Computed properties of Ta3VFe4P4 (Pm)

This crystal was derived from VFeP (Pnma) by replacing 75% of the V by Ta in an ordered pattern.

Method
r2SCAN: meta-GGA DFT (VASP), gave the structure
PBEsol: plane-wave DFT (GPAW), relaxed for itself
PET-OMat-S: machine-learned potential, relaxed for itself

Computing times, on virtual CPUs of a shared Intel Xeon server
Method | k-points | One run
r2SCAN (VASP) | 6×10×5 | not given
r2SCAN (GPAW) | 6×10×5 | 8 min on 8 CPUs
PBEsol (GPAW) | 6×10×5 | 4 min on 8 CPUs
rSCAN (VASP) | 6×10×5 | not given
MS1 (VASP) | 6×10×5 | not given
PET-OMat-S | n/a | under 1 s on 1 CPU
One run is the wall time to compute the 12-atom cell from scratch, at fixed geometry with those k-points, plus any analysis of its bands, orbitals and charges, which differs between methods.

The properties listed below are for a state with no moment on Fe. The formation energy's elemental references include orthorhombic P. The density of states is a broadened average over interpolated bands, and can be 20% or more from the value at the Fermi level itself.

Structure
data_Ta3VFe4P4
_symmetry_space_group_name_H-M 'Pm'
_symmetry_Int_Tables_number 6
_cell_length_a 6.037
_cell_length_b 3.545
_cell_length_c 6.822
_cell_angle_alpha 90
_cell_angle_beta 90.2
_cell_angle_gamma 90
loop_
_atom_site_label
_atom_site_fract_x
_atom_site_fract_y
_atom_site_fract_z
P1 0.7682 0 0.3773
P2 0.224 0.5 0.6121
P3 0.7218 0.5 0.8818
P4 0.2845 0 0.1271
Ta1 0.5203 0 0.6732
V1 0.4781 0.5 0.3241
Ta2 0.9807 0.5 0.1786
Ta3 0.0243 0 0.8243
Fe1 0.6418 0 0.065
Fe2 0.3587 0.5 0.9384
Fe3 0.8565 0.5 0.5624
Fe4 0.1411 0 0.4358

Properties
Property | r2SCAN | PBEsol | PET-OMat-S
Formation energy (eV/atom) | −0.714 | −0.948 | −0.824
Volume per atom (Å³) | 12.17 | 12.15 | 12.40
Bulk modulus (GPa) | n/a | n/a | 251
Density of states within 0.4 eV of E_F (states/eV per atom) | 0.45 | 0.56 | n/a

It has no band gap in r2SCAN, and the states at the Fermi level are mainly Fe d and V d.

Stability
At 0 K, PET-OMat-S finds no imaginary vibration in a supercell of 24 atoms. Its r2SCAN energy of mixing from VFeP and TaFeP in the Pnma structure is +4 meV/atom.